Relaxed structures: VRuFePt

In VRuFePt, one Pt atom in 8 was replaced by Pd or Au. All runs used one cell of 32 atoms, in which the atoms and the lattice relaxed.

Pd substituting for Pt in VRuFePt (Pmmm), 1 in 8, spin-polarized, relaxed in r2SCAN (doubtful):
{"group": "Fmmm", "cell": {"a": 7.967, "b": 14.363, "c": 15.279}, "sites": [["Fe", "16m", 0, 0.1249, 0.3748], ["Fe", "16m", 0, 0.1252, 0.125], ["Pd", "4b", 0, 0, 0.5], ["Pt", "4a", 0, 0, 0], ["Pt", "8c", 0, 0.25, 0.25], ["Pt", "8h", 0, 0.2489, 0.5], ["Pt", "8i", 0, 0, 0.2502], ["Ru", "16j", 0.25, 0.25, 0.125], ["Ru", "16n", 0.2498, 0, 0.3754], ["V", "16k", 0.25, 0.1251, 0.25], ["V", "16o", 0.2489, 0.1249, 0]]}

Pd substituting for Pt in VRuFePt (Pmmm), 1 in 8, spin-polarized, relaxed in PBEsol (doubtful):
{"group": "Fmmm", "cell": {"a": 7.663, "b": 14.476, "c": 14.886}, "sites": [["Fe", "16m", 0, 0.125, 0.1255], ["Fe", "16m", 0, 0.1252, 0.3751], ["Pd", "4a", 0, 0, 0], ["Pt", "4b", 0, 0, 0.5], ["Pt", "8c", 0, 0.25, 0.25], ["Pt", "8h", 0, 0.2492, 0], ["Pt", "8i", 0, 0, 0.2499], ["Ru", "16j", 0.25, 0.25, 0.125], ["Ru", "16n", 0.2495, 0, 0.1247], ["V", "16k", 0.25, 0.125, 0.25], ["V", "16o", 0.2491, 0.1248, 0.5]]}

Au substituting for Pt in VRuFePt (Pmmm), 1 in 8, spin-polarized, relaxed in r2SCAN (doubtful):
{"group": "Fmmm", "cell": {"a": 7.961, "b": 14.439, "c": 15.281}, "sites": [["Au", "4b", 0, 0, 0.5], ["Fe", "16m", 0, 0.1254, 0.1249], ["Fe", "16m", 0, 0.1258, 0.3735], ["Pt", "4a", 0, 0, 0], ["Pt", "8c", 0, 0.25, 0.25], ["Pt", "8h", 0, 0.2482, 0.5], ["Pt", "8i", 0, 0, 0.2499], ["Ru", "16j", 0.25, 0.25, 0.125], ["Ru", "16n", 0.2491, 0, 0.1251], ["V", "16k", 0.25, 0.1249, 0.25], ["V", "16o", 0.2454, 0.1264, 0]]}

Au substituting for Pt in VRuFePt (Pmmm), 1 in 8, spin-polarized, relaxed in PBEsol (doubtful):
{"group": "Fmmm", "cell": {"a": 7.681, "b": 14.517, "c": 14.909}, "sites": [["Au", "4a", 0, 0, 0], ["Fe", "16m", 0, 0.1253, 0.3753], ["Fe", "16m", 0, 0.1257, 0.1267], ["Pt", "4b", 0, 0, 0.5], ["Pt", "8c", 0, 0.25, 0.25], ["Pt", "8h", 0, 0.2483, 0], ["Pt", "8i", 0, 0, 0.2499], ["Ru", "16j", 0.25, 0.25, 0.1249], ["Ru", "16n", 0.2489, 0, 0.3746], ["V", "16k", 0.25, 0.1249, 0.25], ["V", "16o", 0.2447, 0.1263, 0.5]]}
